Crystal record: Cr6Fe6C (Fd-3m)

The starting structure is that of W6Fe6C (Fd-3m), with W replaced by Cr.

Method
VASP relaxed the atoms and the lattice in PBE, with PBE PAW potentials (C, Cr_pv, Fe_pv), a 520 eV cutoff, Gaussian smearing of 0.1 eV and 5×5×5 k-points along the computed cell's own vectors. The spins are collinear and spin–orbit coupling is left out, so no moment has an orbital part. An atom's moment is the part within a sphere round it, so the atoms' moments needn't add up to the cell's. In a test, such moments on V to Ni lay typically 0.2 to 0.4 μB from measured ordered moments. In a test, a search of spin orders like the one below ended with antiparallel spins for three in four known antiferromagnets, and with parallel ones for seven in eight ferromagnets.

Computing times, on virtual CPUs of a shared server
Method | k-points | Work | Runs | Total CPU time
PBE (VASP) | 5×5×5 | 1 cell of 26 atoms, relaxed | 4 | 5.4 h
A total includes any relaxation, mostly from another method's geometry, and further runs for band edges, spin states, other properties or references, whose cells and meshes can differ.

The PBE formation energy is against the pure elements, each relaxed by the same method, and has no fitted corrections. In a test on known compounds, such values lay typically 0.05 eV per atom from measured enthalpies, and over 0.18 in one case of ten.

Structure
The crystal is cubic, Fd-3m (No. 227, origin choice 1), with a = 10.400 Å. These and the sites are of the conventional cell, and the computed one has 26 atoms.

Element | Site | Position | Spin moment in PBE (μB)
C | 8a | 0, 0, 0 | 0.03
Cr | 48f | 0, 0, 0.1921 | −0.29
Fe | 32e | 0.0860, 0.0860, 0.4140 | 1.06
Fe | 16d | 0.1250, 0.1250, 0.6250 | 0.94

Results
Property | Method and value
Net spin moment of the 26-atom cell | PBE gives 8.60 μB
Formation energy | PBE gives 0.120 eV/atom
Volume | PBE gives 10.82 Å³ per atom

In PBE the state given has antiparallel spins that don't cancel, and no gap or one of under 0.1 eV. Its spins started with sizes of 3 μB on Cr and 3 μB on Fe. The crystal was first relaxed from a start with parallel spins, and two other patterns of signs were then tried at that geometry. The first state is the one given. The nearest other had no atom with a moment of 0.1 μB or more, with a net moment of 0.00 μB for this cell, and lay 17 meV per atom of Fe above it. An order that wasn't tried may lie lower. The relaxation kept the symmetry of the atoms and their starting spins. Any distortions of under 0.02 Å were then averaged out.

As the formation energy is positive, the crystal is unstable against its elements in this method.